PdNi2Si6 (I4/mmm)

PdNi2Si6 was derived from CoNi2Si6 (I4/mmm; itself made from NiSi2 by substitution) by replacing Co by Pd.

Method
We optimised the atoms and lattice with plane-wave r2SCAN in VASP, keeping the symmetry. For comparison we relaxed it with PBEsol (VASP) and the machine-learned potential MACE-MPA-0.

Computing times, on virtual CPUs of a shared Intel Xeon server
Method | k-points | One run
r2SCAN (VASP) | 8×8×8 | 4.2 min on 2 CPUs
PBEsol (VASP) | 8×8×8 | 97 s on 1 CPU
MS2 (VASP) | 8×8×8 | 10 min on 1 CPU
MACE-MPA-0 | n/a | under 1 s on 1 CPU
One run is the wall time to compute the 9-atom cell from scratch, at fixed geometry with those k-points, plus any analysis of its bands, orbitals and charges, which differs between methods.

The properties listed below are for a state with no moment on Ni. The density of states is a broadened average over interpolated bands, and can be 20% or more from the value at the Fermi level itself.

Structure
The crystal is tetragonal (I4/mmm). Its primitive cell in fractional coordinates:
a, b, c = 3.82, 3.82, 9.044 Å; α, β, γ = 77.81°, 77.81°, 90°
Si 0.907 0.407 0.186
Si 0.75 0.25 0.5
Si 0.25 0.75 0.5
Si 0.093 0.593 0.814
Si 0.593 0.093 0.814
Si 0.407 0.907 0.186
Pd 0 0 0
Ni 0.328 0.328 0.3441
Ni 0.672 0.672 0.6559

Stability
At 0 K, MACE-MPA-0 finds a vibration that is very soft or unstable.

Properties
Method | Formation energy (eV/atom) | Volume per atom (Å³) | Bulk modulus (GPa) | Density of states at E_F (states/eV per atom)
r2SCAN | −0.272 | 13.99 | n/a | 0.29
PBEsol | −0.390 | 13.98 | n/a | 0.32
MACE-MPA-0 | −0.288 | 14.45 | 148 | n/a

It has no band gap in r2SCAN, and the states at the Fermi level are mainly Ni d and Si s.